Relaxed structures: Ca4Zr3TaN8

In Ca4Zr3TaN8, one N atom in 16 (next to 3 Ca and 3 Zr) was replaced by O, P or As. All runs used one cell of 32 atoms, in which the atoms and the lattice relaxed.

O substituting for N (next to 3 Ca and 3 Zr) in Ca4Zr3TaN8 (R-3m), 1 in 16, relaxed in r2SCAN:
{"group": "R3m", "cell": {"a": 6.535, "c": 33.396}, "sites": [["Ca", "3a", 0, 0, 0.0003], ["Ca", "3a", 0, 0, 0.5001], ["Ca", "9b", 0.0012, 0.5006, 0.5004], ["Ca", "9b", 0.1672, 0.3344, 0.333], ["N", "3a", 0, 0, 0.3809], ["N", "3a", 0, 0, 0.6191], ["N", "3a", 0, 0, 0.8802], ["N", "9b", 0.0087, 0.5043, 0.3814], ["N", "9b", 0.0121, 0.506, 0.8808], ["N", "9b", 0.1711, 0.3422, 0.4524], ["N", "9b", 0.1722, 0.3444, 0.9521], ["O", "3a", 0, 0, 0.121], ["Ta", "3a", 0, 0, 0.2499], ["Ta", "3a", 0, 0, 0.7499], ["Zr", "9b", 0.1667, 0.3334, 0.5834], ["Zr", "9b", 0.17, 0.34, 0.0828]]}

O substituting for N (next to 3 Ca and 3 Zr) in Ca4Zr3TaN8 (R-3m), 1 in 16, relaxed in PBEsol:
{"group": "R3m", "cell": {"a": 6.488, "c": 33.166}, "sites": [["Ca", "3a", 0, 0, 0.0002], ["Ca", "3a", 0, 0, 0.5001], ["Ca", "9b", 0.0011, 0.5006, 0.5004], ["Ca", "9b", 0.1671, 0.3342, 0.333], ["N", "3a", 0, 0, 0.3808], ["N", "3a", 0, 0, 0.6193], ["N", "3a", 0, 0, 0.88], ["N", "9b", 0.0086, 0.5043, 0.3813], ["N", "9b", 0.0116, 0.5058, 0.8806], ["N", "9b", 0.171, 0.342, 0.4525], ["N", "9b", 0.1721, 0.3441, 0.9523], ["O", "3a", 0, 0, 0.121], ["Ta", "3a", 0, 0, 0.2499], ["Ta", "3a", 0, 0, 0.7499], ["Zr", "9b", 0.1667, 0.3334, 0.5834], ["Zr", "9b", 0.1698, 0.3396, 0.0828]]}

O substituting for N (next to 3 Ca and 3 Zr) in Ca4Zr3TaN8 (R-3m), 1 in 16, relaxed in r2SCAN+D3(BJ):
{"group": "R3m", "cell": {"a": 6.51, "c": 33.25}, "sites": [["Ca", "3a", 0, 0, 0.0002], ["Ca", "3a", 0, 0, 0.5001], ["Ca", "9b", 0.0012, 0.5006, 0.5004], ["Ca", "9b", 0.1672, 0.3344, 0.333], ["N", "3a", 0, 0, 0.3808], ["N", "3a", 0, 0, 0.6193], ["N", "3a", 0, 0, 0.8801], ["N", "9b", 0.0085, 0.5043, 0.3813], ["N", "9b", 0.0119, 0.506, 0.8807], ["N", "9b", 0.1711, 0.3421, 0.4525], ["N", "9b", 0.1722, 0.3443, 0.9523], ["O", "3a", 0, 0, 0.121], ["Ta", "3a", 0, 0, 0.2499], ["Ta", "3a", 0, 0, 0.75], ["Zr", "9b", 0.1667, 0.3334, 0.5833], ["Zr", "9b", 0.1699, 0.3398, 0.0828]]}

O substituting for N (next to 3 Ca and 3 Zr) in Ca4Zr3TaN8 (R-3m), 1 in 16, relaxed in HSE06:
{"group": "R3m", "cell": {"a": 6.514, "c": 33.355}, "sites": [["Ca", "3a", 0, 0, 0.0003], ["Ca", "3a", 0, 0, 0.5], ["Ca", "9b", 0.0015, 0.5008, 0.5004], ["Ca", "9b", 0.1672, 0.3344, 0.333], ["N", "3a", 0, 0, 0.3811], ["N", "3a", 0, 0, 0.6189], ["N", "3a", 0, 0, 0.8804], ["N", "9b", 0.0083, 0.5042, 0.3815], ["N", "9b", 0.012, 0.506, 0.8809], ["N", "9b", 0.1709, 0.3418, 0.4523], ["N", "9b", 0.1721, 0.3443, 0.952], ["O", "3a", 0, 0, 0.1207], ["Ta", "3a", 0, 0, 0.2499], ["Ta", "3a", 0, 0, 0.7499], ["Zr", "9b", 0.1667, 0.3334, 0.5834], ["Zr", "9b", 0.1701, 0.3401, 0.0828]]}

P substituting for N (next to 3 Ca and 3 Zr) in Ca4Zr3TaN8 (R-3m), 1 in 16, relaxed in r2SCAN:
{"group": "R3m", "cell": {"a": 6.609, "c": 33.966}, "sites": [["Ca", "3a", 0, 0, 0.4982], ["Ca", "3a", 0, 0, 0.9994], ["Ca", "9b", 0.0186, 0.5093, 0.5037], ["Ca", "9b", 0.1683, 0.3366, 0.3326], ["N", "3a", 0, 0, 0.3781], ["N", "3a", 0, 0, 0.6194], ["N", "3a", 0, 0, 0.8833], ["N", "9b", 0.0071, 0.5035, 0.8825], ["N", "9b", 0.0075, 0.5037, 0.3798], ["N", "9b", 0.1741, 0.3481, 0.9521], ["N", "9b", 0.1749, 0.3497, 0.45], ["P", "3a", 0, 0, 0.125], ["Ta", "3a", 0, 0, 0.2513], ["Ta", "3a", 0, 0, 0.7516], ["Zr", "9b", 0.0034, 0.5017, 0.2508], ["Zr", "9b", 0.1714, 0.3428, 0.0796]]}

P substituting for N (next to 3 Ca and 3 Zr) in Ca4Zr3TaN8 (R-3m), 1 in 16, relaxed in PBEsol:
{"group": "R3m", "cell": {"a": 6.56, "c": 33.702}, "sites": [["Ca", "3a", 0, 0, 0.0004], ["Ca", "3a", 0, 0, 0.5017], ["Ca", "9b", 0.0029, 0.5014, 0.0008], ["Ca", "9b", 0.1764, 0.3527, 0.8298], ["N", "3a", 0, 0, 0.1168], ["N", "3a", 0, 0, 0.3805], ["N", "3a", 0, 0, 0.6221], ["N", "9b", 0.0137, 0.5069, 0.3811], ["N", "9b", 0.0147, 0.5074, 0.883], ["N", "9b", 0.1704, 0.3409, 0.451], ["N", "9b", 0.1711, 0.3422, 0.9535], ["P", "3a", 0, 0, 0.8748], ["Ta", "3a", 0, 0, 0.2491], ["Ta", "3a", 0, 0, 0.7491], ["Zr", "9b", 0.0104, 0.5052, 0.2535], ["Zr", "9b", 0.1681, 0.3362, 0.0824]]}

P substituting for N (next to 3 Ca and 3 Zr) in Ca4Zr3TaN8 (R-3m), 1 in 16, relaxed in r2SCAN+D3(BJ):
{"group": "R3m", "cell": {"a": 6.583, "c": 33.798}, "sites": [["Ca", "3a", 0, 0, 0.4983], ["Ca", "3a", 0, 0, 0.9996], ["Ca", "9b", 0.0195, 0.5097, 0.5035], ["Ca", "9b", 0.1682, 0.3363, 0.3326], ["N", "3a", 0, 0, 0.378], ["N", "3a", 0, 0, 0.6195], ["N", "3a", 0, 0, 0.8833], ["N", "9b", 0.0076, 0.5038, 0.8824], ["N", "9b", 0.0086, 0.5043, 0.3798], ["N", "9b", 0.1737, 0.3474, 0.9522], ["N", "9b", 0.1744, 0.3488, 0.4503], ["P", "3a", 0, 0, 0.1251], ["Ta", "3a", 0, 0, 0.2509], ["Ta", "3a", 0, 0, 0.7512], ["Zr", "9b", 0.003, 0.5015, 0.2509], ["Zr", "9b", 0.1716, 0.3432, 0.0798]]}

P substituting for N (next to 3 Ca and 3 Zr) in Ca4Zr3TaN8 (R-3m), 1 in 16, relaxed in HSE06:
{"group": "R3m", "cell": {"a": 6.588, "c": 33.93}, "sites": [["Ca", "3a", 0, 0, 0.0005], ["Ca", "3a", 0, 0, 0.5019], ["Ca", "9b", 0.0032, 0.5016, 0.0007], ["Ca", "9b", 0.1759, 0.3518, 0.8297], ["N", "3a", 0, 0, 0.1166], ["N", "3a", 0, 0, 0.3808], ["N", "3a", 0, 0, 0.6217], ["N", "9b", 0.0143, 0.5072, 0.3814], ["N", "9b", 0.0156, 0.5078, 0.8835], ["N", "9b", 0.1703, 0.3406, 0.4506], ["N", "9b", 0.1706, 0.3411, 0.9533], ["P", "3a", 0, 0, 0.875], ["Ta", "3a", 0, 0, 0.2486], ["Ta", "3a", 0, 0, 0.7488], ["Zr", "9b", 0.0097, 0.5049, 0.2537], ["Zr", "9b", 0.1683, 0.3366, 0.0825]]}

As substituting for N (next to 3 Ca and 3 Zr) in Ca4Zr3TaN8 (R-3m), 1 in 16, relaxed in r2SCAN:
{"group": "R3m", "cell": {"a": 6.623, "c": 34.11}, "sites": [["As", "3a", 0, 0, 0.1259], ["Ca", "3a", 0, 0, 0.4978], ["Ca", "3a", 0, 0, 0.9989], ["Ca", "9b", 0.0213, 0.5107, 0.5048], ["Ca", "9b", 0.1687, 0.3374, 0.3324], ["N", "3a", 0, 0, 0.3778], ["N", "3a", 0, 0, 0.6195], ["N", "3a", 0, 0, 0.8839], ["N", "9b", 0.0051, 0.5026, 0.3795], ["N", "9b", 0.0058, 0.5029, 0.8828], ["N", "9b", 0.1745, 0.3491, 0.9521], ["N", "9b", 0.1756, 0.3512, 0.4495], ["Ta", "3a", 0, 0, 0.2519], ["Ta", "3a", 0, 0, 0.7523], ["Zr", "9b", 0.0045, 0.5022, 0.251], ["Zr", "9b", 0.1718, 0.3436, 0.0786]]}

As substituting for N (next to 3 Ca and 3 Zr) in Ca4Zr3TaN8 (R-3m), 1 in 16, relaxed in PBEsol:
{"group": "R3m", "cell": {"a": 6.572, "c": 33.838}, "sites": [["As", "3a", 0, 0, 0.8738], ["Ca", "3a", 0, 0, 0.0008], ["Ca", "3a", 0, 0, 0.5021], ["Ca", "9b", 0.0035, 0.5018, 0.001], ["Ca", "9b", 0.1779, 0.3559, 0.8288], ["N", "3a", 0, 0, 0.1162], ["N", "3a", 0, 0, 0.3804], ["N", "3a", 0, 0, 0.6225], ["N", "9b", 0.0143, 0.5072, 0.3811], ["N", "9b", 0.0158, 0.5079, 0.8835], ["N", "9b", 0.17, 0.3401, 0.4508], ["N", "9b", 0.1703, 0.3406, 0.9538], ["Ta", "3a", 0, 0, 0.2486], ["Ta", "3a", 0, 0, 0.7487], ["Zr", "9b", 0.0116, 0.5058, 0.2545], ["Zr", "9b", 0.1685, 0.337, 0.0822]]}

As substituting for N (next to 3 Ca and 3 Zr) in Ca4Zr3TaN8 (R-3m), 1 in 16, relaxed in r2SCAN+D3(BJ):
{"group": "R3m", "cell": {"a": 6.596, "c": 33.934}, "sites": [["As", "3a", 0, 0, 0.1261], ["Ca", "3a", 0, 0, 0.4979], ["Ca", "3a", 0, 0, 0.9991], ["Ca", "9b", 0.0224, 0.5112, 0.5046], ["Ca", "9b", 0.1686, 0.3371, 0.3324], ["N", "3a", 0, 0, 0.3776], ["N", "3a", 0, 0, 0.6196], ["N", "3a", 0, 0, 0.8838], ["N", "9b", 0.0064, 0.5032, 0.8826], ["N", "9b", 0.0064, 0.5032, 0.3795], ["N", "9b", 0.1742, 0.3483, 0.9522], ["N", "9b", 0.1751, 0.3503, 0.4497], ["Ta", "3a", 0, 0, 0.2515], ["Ta", "3a", 0, 0, 0.7518], ["Zr", "9b", 0.004, 0.502, 0.2511], ["Zr", "9b", 0.1721, 0.3442, 0.0788]]}

As substituting for N (next to 3 Ca and 3 Zr) in Ca4Zr3TaN8 (R-3m), 1 in 16, relaxed in HSE06:
{"group": "R3m", "cell": {"a": 6.602, "c": 34.086}, "sites": [["As", "3a", 0, 0, 0.1259], ["Ca", "3a", 0, 0, 0.4977], ["Ca", "3a", 0, 0, 0.9989], ["Ca", "9b", 0.021, 0.5105, 0.5049], ["Ca", "9b", 0.1687, 0.3374, 0.3323], ["N", "3a", 0, 0, 0.378], ["N", "3a", 0, 0, 0.6193], ["N", "3a", 0, 0, 0.8839], ["N", "9b", 0.0052, 0.5026, 0.3797], ["N", "9b", 0.0058, 0.5029, 0.8829], ["N", "9b", 0.1744, 0.3487, 0.952], ["N", "9b", 0.1753, 0.3505, 0.4492], ["Ta", "3a", 0, 0, 0.2518], ["Ta", "3a", 0, 0, 0.7522], ["Zr", "9b", 0.0045, 0.5022, 0.251], ["Zr", "9b", 0.1718, 0.3437, 0.0786]]}
